Relaxed structures: HfTiGe2

Biaxial strain was applied to HfTiGe2 in the (001) plane. Positive strain is tensile. Indices refer to the conventional cell of the ordered crystal (Amm2). The atoms and the rest of the lattice relaxed, so that the only stress is the imposed one.

HfTiGe2 (Amm2), +1% biaxial strain in the (001) plane, relaxed in PBEsol (Quantum ESPRESSO):
{"group": "Amm2", "cell": {"a": 7.535, "b": 3.837, "c": 4.716}, "sites": [["Ge", "4c", 0.2623, 0, 0.5511], ["Hf", "2a", 0, 0, 0.027], ["Ti", "2b", 0.5, 0, 0.0738]]}

HfTiGe2 (Amm2), +2% biaxial strain in the (001) plane, relaxed in PBEsol (Quantum ESPRESSO):
{"group": "Amm2", "cell": {"a": 7.609, "b": 3.875, "c": 4.652}, "sites": [["Ge", "4c", 0.2622, 0, 0.5509], ["Hf", "2a", 0, 0, 0.0293], ["Ti", "2b", 0.5, 0, 0.072]]}

HfTiGe2 (Amm2), +3% biaxial strain in the (001) plane, relaxed in PBEsol (Quantum ESPRESSO):
{"group": "Amm2", "cell": {"a": 7.684, "b": 3.913, "c": 4.579}, "sites": [["Ge", "4c", 0.2621, 0, 0.5506], ["Hf", "2a", 0, 0, 0.0325], ["Ti", "2b", 0.5, 0, 0.0693]]}

HfTiGe2 (Amm2), +3% biaxial strain in the (001) plane, other dimensions held, relaxed in PBEsol (Quantum ESPRESSO):
{"group": "Amm2", "cell": {"a": 7.684, "b": 3.913, "c": 4.774}, "sites": [["Ge", "4c", 0.2618, 0, 0.5513], ["Hf", "2a", 0, 0, 0.0269], ["Ti", "2b", 0.5, 0, 0.0735]]}
